Relaxed structures: MnP2SnS6

In a sheet of MnP2SnS6, a fraction x of the S atoms was replaced by Se. Every composition used one cell of 10 atoms with 6 of these sites, and the atoms and the in-plane lattice relaxed.

A sheet of MnP2SnS6, spin-polarized, relaxed in LDA (VASP):
10
Lattice="6.1991 0 0 -3.0995 5.3685 0 0 0 16.3904" pbc="T T F"
S 0.731 1.824 6.556
S -1.886 3.823 6.556
S 1.154 5.09 6.556
P 0 0 7.087
Sn 3.1 1.79 8.195
Mn 0 3.579 8.195
P 0 0 9.303
S -0.731 1.824 9.834
S 1.886 3.823 9.834
S -1.154 5.09 9.834

A sheet of MnP2SnSeS5, spin-polarized, relaxed in LDA (VASP):
10
Lattice="6.2565 -0.0292 0 -3.1535 5.4182 0 0 0 16.3856" pbc="T T F"
Se -1.921 3.775 6.43
S 0.774 1.847 6.577
S 1.111 5.201 6.584
P 6.228 0.013 7.077
Mn 0.009 3.6 8.195
Sn 3.128 1.785 8.277
P 3.104 5.381 9.296
S -0.704 1.828 9.831
S 1.853 3.868 9.831
S -1.221 5.065 9.829

A sheet of MnP2SnSe4S2, spin-polarized, relaxed in LDA (VASP):
10
Lattice="6.3539 0 0 -3.177 5.5796 0 0 0 16.4763" pbc="T T F"
Se 0.745 1.951 6.5
Se -1.934 3.896 6.506
S 1.155 5.295 6.655
P 3.117 5.571 7.124
Sn 3.177 1.864 8.238
Mn 0 3.767 8.238
P -3.117 5.571 9.352
S -1.155 5.295 9.822
Se -0.745 1.951 9.976
Se 1.934 3.896 9.971

A sheet of MnP2SnSe5S, spin-polarized, relaxed in LDA (VASP):
10
Lattice="6.44 0.0285 0 -3.1954 5.5713 0 0 0 16.5065" pbc="T T F"
Se 0.797 1.934 6.524
Se 1.188 5.258 6.505
S -1.943 3.965 6.667
P -3.162 5.528 7.15
Sn 3.226 1.879 8.209
Mn -0.019 3.732 8.212
P -0.003 0.005 9.384
Se -0.802 1.978 9.964
Se 1.945 3.906 9.955
Se -1.078 5.329 9.963

A sheet of MnP2SnSe6, spin-polarized, relaxed in LDA (VASP):
10
Lattice="6.4956 0 0 -3.2478 5.6253 0 0 0 16.5367" pbc="T T F"
Se 0.806 1.972 6.559
Se -1.943 3.941 6.559
Se 1.137 5.338 6.559
P 0 0 7.15
Sn 3.248 1.875 8.268
Mn 0 3.75 8.268
P 0 0 9.387
Se -0.806 1.972 9.978
Se 1.943 3.941 9.978
Se -1.137 5.338 9.978
